Relaxed structures: Ir3In2Al

Biaxial strain was applied to Ir3In2Al in the (001) plane. Positive strain is tensile. The atoms and the rest of the lattice relaxed, so that the only stress is the imposed one.

Ir3In2Al (P4/mmm), relaxed in TM (VASP):
{"group": "P4/mmm", "cell": {"a": 3.007, "c": 10.287}, "sites": [["Al", "1d", 0.5, 0.5, 0.5], ["In", "2h", 0.5, 0.5, 0.1755], ["Ir", "1a", 0, 0, 0], ["Ir", "2g", 0, 0, 0.3562]]}

Ir3In2Al (P4/mmm), +1.2% biaxial strain in the (001) plane, relaxed in r2SCAN (our DFT code):
{"group": "P4/mmm", "cell": {"a": 3.054, "c": 10.17}, "sites": [["Al", "1d", 0.5, 0.5, 0.5], ["In", "2h", 0.5, 0.5, 0.175], ["Ir", "1a", 0, 0, 0], ["Ir", "2g", 0, 0, 0.3557]]}

Ir3In2Al (P4/mmm), +1.2% biaxial strain in the (001) plane, relaxed in PBEsol (our DFT code):
{"group": "P4/mmm", "cell": {"a": 3.039, "c": 10.159}, "sites": [["Al", "1d", 0.5, 0.5, 0.5], ["In", "2h", 0.5, 0.5, 0.175], ["Ir", "1a", 0, 0, 0], ["Ir", "2g", 0, 0, 0.3554]]}

Ir3In2Al (P4/mmm), +1.2% biaxial strain in the (001) plane, relaxed in TM (VASP):
{"group": "P4/mmm", "cell": {"a": 3.043, "c": 10.14}, "sites": [["Al", "1d", 0.5, 0.5, 0.5], ["In", "2h", 0.5, 0.5, 0.1754], ["Ir", "1a", 0, 0, 0], ["Ir", "2g", 0, 0, 0.3557]]}

Ir3In2Al (P4/mmm), +1.2% biaxial strain in the (001) plane, relaxed in r2SCAN+SOC (our DFT code):
{"group": "P4/mmm", "cell": {"a": 3.047, "c": 10.212}, "sites": [["Al", "1d", 0.5, 0.5, 0.5], ["In", "2h", 0.5, 0.5, 0.1752], ["Ir", "1a", 0, 0, 0], ["Ir", "2g", 0, 0, 0.3559]]}

Ir3In2Al (P4/mmm), +1.2% biaxial strain in the (001) plane, relaxed in HSE06 (our DFT code):
{"group": "P4/mmm", "cell": {"a": 3.045, "c": 10.151}, "sites": [["Al", "1d", 0.5, 0.5, 0.5], ["In", "2h", 0.5, 0.5, 0.175], ["Ir", "1a", 0, 0, 0], ["Ir", "2g", 0, 0, 0.3562]]}

Ir3In2Al (P4/mmm), +2.4% biaxial strain in the (001) plane, relaxed in r2SCAN (our DFT code):
{"group": "P4/mmm", "cell": {"a": 3.09, "c": 10.031}, "sites": [["Al", "1d", 0.5, 0.5, 0.5], ["In", "2h", 0.5, 0.5, 0.1746], ["Ir", "1a", 0, 0, 0], ["Ir", "2g", 0, 0, 0.3551]]}

Ir3In2Al (P4/mmm), +2.4% biaxial strain in the (001) plane, relaxed in PBEsol (our DFT code):
{"group": "P4/mmm", "cell": {"a": 3.075, "c": 10.014}, "sites": [["Al", "1d", 0.5, 0.5, 0.5], ["In", "2h", 0.5, 0.5, 0.1746], ["Ir", "1a", 0, 0, 0], ["Ir", "2g", 0, 0, 0.3548]]}

Ir3In2Al (P4/mmm), +2.4% biaxial strain in the (001) plane, relaxed in TM (VASP):
{"group": "P4/mmm", "cell": {"a": 3.079, "c": 9.997}, "sites": [["Al", "1d", 0.5, 0.5, 0.5], ["In", "2h", 0.5, 0.5, 0.175], ["Ir", "1a", 0, 0, 0], ["Ir", "2g", 0, 0, 0.3551]]}

Ir3In2Al (P4/mmm), +2.4% biaxial strain in the (001) plane, relaxed in r2SCAN+SOC (our DFT code):
{"group": "P4/mmm", "cell": {"a": 3.083, "c": 10.066}, "sites": [["Al", "1d", 0.5, 0.5, 0.5], ["In", "2h", 0.5, 0.5, 0.1748], ["Ir", "1a", 0, 0, 0], ["Ir", "2g", 0, 0, 0.3553]]}

Ir3In2Al (P4/mmm), +2.4% biaxial strain in the (001) plane, relaxed in HSE06 (our DFT code):
{"group": "P4/mmm", "cell": {"a": 3.081, "c": 9.998}, "sites": [["Al", "1d", 0.5, 0.5, 0.5], ["In", "2h", 0.5, 0.5, 0.1745], ["Ir", "1a", 0, 0, 0], ["Ir", "2g", 0, 0, 0.3554]]}

Ir3In2Al (P4/mmm), +3.6% biaxial strain in the (001) plane, relaxed in r2SCAN (our DFT code):
{"group": "P4/mmm", "cell": {"a": 3.126, "c": 9.849}, "sites": [["Al", "1d", 0.5, 0.5, 0.5], ["In", "2h", 0.5, 0.5, 0.1741], ["Ir", "1a", 0, 0, 0], ["Ir", "2g", 0, 0, 0.354]]}

Ir3In2Al (P4/mmm), +3.6% biaxial strain in the (001) plane, relaxed in PBEsol (our DFT code):
{"group": "P4/mmm", "cell": {"a": 3.111, "c": 9.835}, "sites": [["Al", "1d", 0.5, 0.5, 0.5], ["In", "2h", 0.5, 0.5, 0.1742], ["Ir", "1a", 0, 0, 0], ["Ir", "2g", 0, 0, 0.3538]]}

Ir3In2Al (P4/mmm), +3.6% biaxial strain in the (001) plane, relaxed in TM (VASP):
{"group": "P4/mmm", "cell": {"a": 3.115, "c": 9.817}, "sites": [["Al", "1d", 0.5, 0.5, 0.5], ["In", "2h", 0.5, 0.5, 0.1745], ["Ir", "1a", 0, 0, 0], ["Ir", "2g", 0, 0, 0.354]]}

Ir3In2Al (P4/mmm), +3.6% biaxial strain in the (001) plane, relaxed in r2SCAN+SOC (our DFT code):
{"group": "P4/mmm", "cell": {"a": 3.119, "c": 9.884}, "sites": [["Al", "1d", 0.5, 0.5, 0.5], ["In", "2h", 0.5, 0.5, 0.1744], ["Ir", "1a", 0, 0, 0], ["Ir", "2g", 0, 0, 0.3543]]}

Ir3In2Al (P4/mmm), +3.6% biaxial strain in the (001) plane, relaxed in HSE06 (our DFT code):
{"group": "P4/mmm", "cell": {"a": 3.117, "c": 9.818}, "sites": [["Al", "1d", 0.5, 0.5, 0.5], ["In", "2h", 0.5, 0.5, 0.174], ["Ir", "1a", 0, 0, 0], ["Ir", "2g", 0, 0, 0.3542]]}

Ir3In2Al (P4/mmm), +3.6% biaxial strain in the (001) plane, other dimensions held, relaxed in r2SCAN (our DFT code):
{"group": "P4/mmm", "cell": {"a": 3.126, "c": 10.313}, "sites": [["Al", "1d", 0.5, 0.5, 0.5], ["In", "2h", 0.5, 0.5, 0.1748], ["Ir", "1a", 0, 0, 0], ["Ir", "2g", 0, 0, 0.3566]]}

Ir3In2Al (P4/mmm), +3.6% biaxial strain in the (001) plane, other dimensions held, relaxed in PBEsol (our DFT code):
{"group": "P4/mmm", "cell": {"a": 3.111, "c": 10.305}, "sites": [["Al", "1d", 0.5, 0.5, 0.5], ["In", "2h", 0.5, 0.5, 0.1748], ["Ir", "1a", 0, 0, 0], ["Ir", "2g", 0, 0, 0.3563]]}

Ir3In2Al (P4/mmm), +3.6% biaxial strain in the (001) plane, other dimensions held, relaxed in TM (VASP):
{"group": "P4/mmm", "cell": {"a": 3.115, "c": 10.288}, "sites": [["Al", "1d", 0.5, 0.5, 0.5], ["In", "2h", 0.5, 0.5, 0.1745], ["Ir", "1a", 0, 0, 0], ["Ir", "2g", 0, 0, 0.3563]]}

Ir3In2Al (P4/mmm), +3.6% biaxial strain in the (001) plane, other dimensions held, relaxed in r2SCAN+SOC (our DFT code):
{"group": "P4/mmm", "cell": {"a": 3.119, "c": 10.367}, "sites": [["Al", "1d", 0.5, 0.5, 0.5], ["In", "2h", 0.5, 0.5, 0.1751], ["Ir", "1a", 0, 0, 0], ["Ir", "2g", 0, 0, 0.3569]]}

Ir3In2Al (P4/mmm), +3.6% biaxial strain in the (001) plane, other dimensions held, relaxed in HSE06 (our DFT code):
{"group": "P4/mmm", "cell": {"a": 3.117, "c": 10.298}, "sites": [["Al", "1d", 0.5, 0.5, 0.5], ["In", "2h", 0.5, 0.5, 0.1748], ["Ir", "1a", 0, 0, 0], ["Ir", "2g", 0, 0, 0.3572]]}
